Relaxed structures: GaInAsBi

Biaxial strain was applied to GaInAsBi in the (11-20) plane. Positive strain is tensile. Indices refer to the conventional cell of the ordered crystal (P3m1). The atoms and the rest of the lattice relaxed, so that the only stress is the imposed one.

GaInAsBi (P3m1), -1% biaxial strain in the (11-20) plane, relaxed in LDA (GPAW):
{"group": "Cm", "cell": {"a": 7.409, "b": 4.359, "c": 7.051, "beta": 90.0}, "sites": [["As", "2a", 0.1692, 0.5, 0.6352], ["Bi", "2a", 0.3306, 0, 0.1155], ["Ga", "2a", 0.1666, 0.5, 0.982], ["In", "2a", 0.3336, 0, 0.5193]]}

GaInAsBi (P3m1), +1% biaxial strain in the (11-20) plane, relaxed in LDA (GPAW):
{"group": "Cm", "cell": {"a": 7.559, "b": 4.292, "c": 7.194, "beta": 90.0}, "sites": [["As", "2a", 0.3355, 0, 0.3628], ["Bi", "2a", 0.1645, 0.5, 0.8837], ["Ga", "2a", 0.3331, 0, 0.0193], ["In", "2a", 0.167, 0.5, 0.4822]]}

GaInAsBi (P3m1), +2% biaxial strain in the (11-20) plane, relaxed in LDA (GPAW):
{"group": "Cm", "cell": {"a": 7.633, "b": 4.261, "c": 7.265, "beta": 90.0}, "sites": [["As", "2a", 0.3372, 0, 0.3622], ["Bi", "2a", 0.1623, 0.5, 0.8834], ["Ga", "2a", 0.3336, 0, 0.0201], ["In", "2a", 0.1668, 0.5, 0.4823]]}

GaInAsBi (P3m1), +2% biaxial strain in the (11-20) plane, other dimensions held, relaxed in LDA (GPAW):
{"group": "Cm", "cell": {"a": 7.633, "b": 4.321, "c": 7.265, "beta": 90.0}, "sites": [["As", "2a", 0.3356, 0, 0.3626], ["Bi", "2a", 0.1642, 0.5, 0.884], ["Ga", "2a", 0.3334, 0, 0.0196], ["In", "2a", 0.1668, 0.5, 0.4817]]}
